Relaxed structures: CuInSe2

A uniaxial stress strained CuInSe2 along [001]. Positive strain is tensile. The atoms and the rest of the lattice relaxed, so that the only stress is the imposed one.

CuInSe2 (I-42d), -1% uniaxial strain along [001], relaxed in PBE:
{"group": "I-42d", "cell": {"a": 5.892, "c": 11.693}, "sites": [["Cu", "4a", 0, 0, 0], ["In", "4b", 0, 0, 0.5], ["Se", "8d", 0.2186, 0.25, 0.125]]}

CuInSe2 (I-42d), -2% uniaxial strain along [001], relaxed in PBE:
{"group": "I-42d", "cell": {"a": 5.915, "c": 11.575}, "sites": [["Cu", "4a", 0, 0, 0], ["In", "4b", 0, 0, 0.5], ["Se", "8d", 0.2188, 0.25, 0.125]]}

CuInSe2 (I-42d), -3% uniaxial strain along [001], relaxed in PBE:
{"group": "I-42d", "cell": {"a": 5.939, "c": 11.456}, "sites": [["Cu", "4a", 0, 0, 0], ["In", "4b", 0, 0, 0.5], ["Se", "8d", 0.219, 0.25, 0.125]]}

CuInSe2 (I-42d), -3% uniaxial strain along [001], other dimensions held, relaxed in PBE:
{"group": "I-42d", "cell": {"a": 5.869, "c": 11.456}, "sites": [["Cu", "4a", 0, 0, 0], ["In", "4b", 0, 0, 0.5], ["Se", "8d", 0.2181, 0.25, 0.125]]}
